Relaxed structures: Ca3Pd4Bi2

One point defect at a time was put into Ca3Pd4Bi2: Pd vacancy (9-fold site); Pd vacancy (10-fold site). The perfect cell has 36 atoms. Its lattice was held, and the atoms relaxed.

A neutral Pd vacancy (9-fold site) in Ca3Pd4Bi2 (C2/m), 36-atom cell, relaxed in r2SCAN:
35
Lattice="0 9.2741 0 0.8426 -4.6371 -8.9637 -10.2403 0 -0.0555" pbc="T T T"
Pd -2.215 4.637 -8.307
Pd -6.932 -2.346 -8.232
Pd -6.932 2.346 -8.232
Pd -1.8 0 -8.114
Bi -6.122 0 -6.977
Bi -1.202 -2.482 -6.861
Bi -1.202 2.483 -6.861
Bi -6.843 4.637 -6.764
Pd -9.641 4.637 -6.085
Pd -5.476 -2.407 -5.639
Ca -8.381 -1.999 -5.557
Pd -0.374 0 -5.637
Ca -8.381 1.999 -5.557
Pd -5.476 2.407 -5.639
Ca -3.451 4.637 -5.555
Ca -3.291 0 -5.486
Ca -1.04 2.254 -3.477
Ca -6.166 4.637 -3.457
Ca -1.04 7.02 -3.477
Pd -9.171 0 -3.411
Ca -6.126 0 -3.406
Pd -4.027 2.333 -3.371
Pd -4.027 6.942 -3.371
Bi -3.105 0 -2.083
Bi -3.041 4.637 -2.051
Bi -8.323 2.392 -2.038
Bi -8.323 6.882 -2.038
Pd -7.617 0 -0.842
Pd -7.333 4.637 -0.752
Pd -2.239 2.341 -0.726
Pd -2.239 6.933 -0.726
Ca -5.059 2.351 -0.101
Ca -10.207 4.637 -0.094
Ca -5.059 6.923 -0.101
Ca -0.12 0 -0.048

A neutral Pd vacancy (9-fold site) in Ca3Pd4Bi2 (C2/m), 36-atom cell, relaxed in PBEsol:
35
Lattice="0 9.23 0 0.8654 -4.615 -8.858 -10.1336 0 -0.0189" pbc="T T T"
Ca -9.227 0 -8.845
Pd -2.167 4.615 -8.23
Pd -6.875 -2.321 -8.088
Pd -6.875 2.321 -8.088
Pd -1.807 0 -8.033
Bi -6.044 0 -6.859
Bi -1.167 -2.463 -6.809
Bi -1.167 2.463 -6.809
Bi -6.794 4.615 -6.648
Pd 0.541 4.615 -5.878
Pd -5.4 -2.397 -5.552
Pd -0.36 0 -5.573
Pd -5.4 2.397 -5.552
Ca -3.395 4.615 -5.491
Ca -8.283 -1.987 -5.438
Ca -3.233 0 -5.412
Ca -8.283 1.987 -5.438
Ca -0.989 2.32 -3.468
Ca -0.989 6.909 -3.468
Ca -6.092 4.615 -3.406
Pd -9.089 0 -3.307
Ca -6.033 0 -3.339
Pd -3.95 2.321 -3.311
Pd -3.95 6.909 -3.311
Bi -2.983 0 -2.096
Bi -8.201 2.367 -1.979
Bi -3.038 4.615 -1.997
Bi -8.201 6.863 -1.979
Pd -7.476 0 -0.768
Pd -2.195 2.323 -0.746
Pd -7.234 4.615 -0.721
Pd -2.195 6.907 -0.746
Ca -0.104 0 -0.063
Ca -5.02 2.318 -0.076
Ca -5.02 6.912 -0.076

A neutral Pd vacancy (10-fold site) in Ca3Pd4Bi2 (C2/m), 36-atom cell, relaxed in r2SCAN:
35
Lattice="0 9.2741 0 0.8426 -4.6371 -8.9637 -10.2403 0 -0.0555" pbc="T T T"
Ca -4.256 -2.372 -8.918
Ca -4.256 2.372 -8.918
Pd -7.082 -2.305 -8.247
Pd -1.861 0 -8.213
Pd -7.082 2.305 -8.247
Pd -1.965 4.637 -8.193
Bi -6.23 0 -7.086
Bi -1.053 -2.309 -7.006
Bi -1.053 2.309 -7.006
Bi -6.146 4.637 -7.032
Pd -0.318 4.637 -5.667
Pd -5.44 -2.299 -5.649
Pd -5.44 2.299 -5.649
Ca -8.384 -2.297 -5.512
Ca -3.287 0 -5.523
Pd -0.288 0 -5.546
Ca -8.384 2.297 -5.512
Ca -3.271 4.637 -5.469
Ca -6.166 0 -3.499
Ca -1.004 2.313 -3.482
Pd -9.169 4.637 -3.466
Ca -6.186 4.637 -3.504
Ca -1.004 6.961 -3.482
Pd -4.016 2.33 -3.392
Pd -4.016 6.944 -3.392
Pd -9.118 0 -3.299
Bi -3.207 0 -2.014
Bi -8.261 2.393 -2.007
Bi -3.257 4.637 -1.982
Bi -8.261 6.881 -2.007
Pd -7.519 0 -0.806
Pd -2.341 2.318 -0.819
Pd -2.341 6.957 -0.819
Ca -0.03 0 -0.073
Ca -10.056 4.637 -0.076

A neutral Pd vacancy (10-fold site) in Ca3Pd4Bi2 (C2/m), 36-atom cell, relaxed in PBEsol:
35
Lattice="0 9.23 0 0.8654 -4.615 -8.858 -10.1336 0 -0.0189" pbc="T T T"
Ca -4.179 -2.373 -8.803
Ca -4.179 2.373 -8.803
Pd -7.011 -2.303 -8.11
Pd -1.894 0 -8.104
Pd -7.011 2.303 -8.11
Pd -1.958 4.615 -8.089
Bi -6.133 0 -7.012
Bi -1.044 -2.294 -6.909
Bi -1.044 2.294 -6.909
Bi -6.085 4.615 -6.908
Pd -5.368 -2.281 -5.568
Pd -5.368 2.281 -5.568
Pd -0.292 4.615 -5.616
Pd -0.273 0 -5.491
Ca -8.281 -2.278 -5.406
Ca -3.248 0 -5.431
Ca -8.281 2.278 -5.406
Ca -3.225 4.615 -5.383
Ca -6.079 0 -3.446
Ca -0.967 2.301 -3.447
Pd -9.056 4.615 -3.385
Ca -6.097 4.615 -3.445
Ca -0.967 6.929 -3.447
Pd -3.969 2.318 -3.311
Pd -3.969 6.912 -3.311
Pd -9.006 0 -3.216
Bi -3.119 0 -1.997
Bi -8.134 2.39 -1.958
Bi -3.157 4.615 -1.971
Bi -8.134 6.84 -1.958
Pd -7.406 0 -0.775
Pd -2.275 2.307 -0.796
Pd -2.275 6.923 -0.796
Ca -0.024 0 -0.052
Ca -9.993 4.615 -0.051
